Relaxed structures: HfSSe

One point defect at a time was put into HfSSe: Se-on-S antisite; Se vacancy; Hf vacancy. The perfect cell has 27 atoms. Its lattice was held, and the atoms relaxed.

A neutral Se-on-S antisite in HfSSe (P3m1), 27-atom cell, relaxed in PBE+D3(BJ) (VASP):
{"group": "R3m", "cell": {"a": 10.968, "c": 17.774}, "sites": [["Hf", "9b", 0.1089, 0.5544, 0.7811], ["Hf", "9b", 0.1108, 0.5554, 0.1154], ["Hf", "9b", 0.111, 0.222, 0.7816], ["S", "3a", 0, 0, 0.5273], ["S", "3a", 0, 0, 0.8605], ["S", "18c", 0.0007, 0.3338, 0.5273], ["Se", "3a", 0, 0, 0.2037], ["Se", "9b", 0.2216, 0.1108, 0.0235], ["Se", "9b", 0.2217, 0.1109, 0.3567], ["Se", "9b", 0.2221, 0.4443, 0.3564]]}

A neutral Se vacancy in HfSSe (P3m1), 27-atom cell, relaxed in PBE+D3(BJ) (VASP):
{"group": "R3m", "cell": {"a": 10.968, "c": 17.774}, "sites": [["Hf", "9b", 0.2095, 0.419, 0.014], ["Hf", "9b", 0.2206, 0.1103, 0.6705], ["Hf", "9b", 0.222, 0.111, 0.9979], ["S", "9b", 0.1044, 0.2088, 0.0869], ["S", "9b", 0.1078, 0.2156, 0.4135], ["S", "9b", 0.1091, 0.5546, 0.4155], ["Se", "3a", 0, 0, 0.5781], ["Se", "3a", 0, 0, 0.9072], ["Se", "18c", 0.0087, 0.34, 0.9123]]}

A neutral Hf vacancy in HfSSe (P3m1), 27-atom cell, relaxed in PBE+D3(BJ) (VASP):
26
Lattice="0 6.3321 5.9247 -5.4838 3.1661 -5.9247 -5.4838 -3.1661 5.9247" pbc="T T T"
Se -5.884 3.31 -1.678
Hf -3.555 2.049 0.172
Hf -5.5 5.282 0.157
Hf -7.338 2.013 0.349
S -1.641 1.135 1.159
S -9.329 1.161 1.325
S -3.716 4.252 1.537
S -5.387 1.024 1.583
S -7.323 4.25 1.555
S -5.517 7.377 1.555
Se -2.925 0.047 4.216
Se -8.195 0.506 4.217
Se -9.468 3.434 4.247
Se -5.531 3.151 4.389
Se -1.901 3.204 4.368
Se -3.67 6.375 4.389
Se -7.255 6.295 4.527
Hf -3.647 2.09 5.986
Hf -1.809 5.274 5.986
Hf -7.212 2.049 6.097
Hf -5.455 5.256 6.061
Hf -9.072 5.342 6.274
S -5.462 0.848 7.083
S -3.576 4.171 7.403
S -7.24 4.147 7.507
Se -5.163 2.503 10.141
